Relaxed structures: Mn3Co3Sn2

The amount of Ti in Mn3Co3Sn2 was varied, by putting it in place of one Mn atom (site 1 of 2) in cells of 32 and 16 atoms. In each cell the atoms and the lattice relaxed.

Ti substituting for Mn (site 1 of 2) in Mn3Co3Sn2 (Amm2), 8.33% Ti, spin-polarized, relaxed in PBE:
{"group": "Cmm2", "cell": {"a": 8.689, "b": 11.192, "c": 9.227}, "sites": [["Co", "4c", 0.25, 0.25, 0.3475], ["Co", "4d", 0.2483, 0.5, 0.8538], ["Co", "4e", 0, 0.1185, 0.9237], ["Co", "4e", 0, 0.13, 0.4246], ["Co", "4e", 0, 0.3702, 0.4237], ["Co", "4e", 0, 0.3731, 0.9155], ["Mn", "2a", 0, 0, 0.146], ["Mn", "4e", 0, 0.249, 0.6459], ["Mn", "8f", 0.2492, 0.3655, 0.5779], ["Mn", "8f", 0.2497, 0.381, 0.0796], ["Sn", "2a", 0, 0, 0.6717], ["Sn", "2b", 0, 0.5, 0.6711], ["Sn", "4c", 0.25, 0.25, 0.834], ["Sn", "4d", 0.2478, 0, 0.3363], ["Sn", "4e", 0, 0.2465, 0.1717], ["Ti", "2b", 0, 0.5, 0.1277]]}

Ti substituting for Mn (site 1 of 2) in Mn3Co3Sn2 (Amm2), 16.7% Ti, spin-polarized, relaxed in PBE:
16
Lattice="0 -5.6716 0 4.3537 -2.8358 4.5979 -4.3537 2.8358 4.5979" pbc="T T T"
Co -0.003 0 1.313
Sn 0.022 -2.836 1.496
Sn 2.177 -5.672 3.019
Sn -2.177 0 3.033
Mn 2.177 -2.836 3.301
Ti -2.177 -2.836 3.415
Mn 0.016 -4.187 3.848
Mn 0.016 -1.485 3.848
Co 2.177 -4.213 5.325
Co 2.177 -1.459 5.325
Co -2.177 -4.241 5.374
Co -2.177 -1.431 5.374
Co 0.003 -2.836 5.911
Sn -0.022 0 6.094
Mn -0.016 -4.321 8.445
Mn -0.016 -1.351 8.445
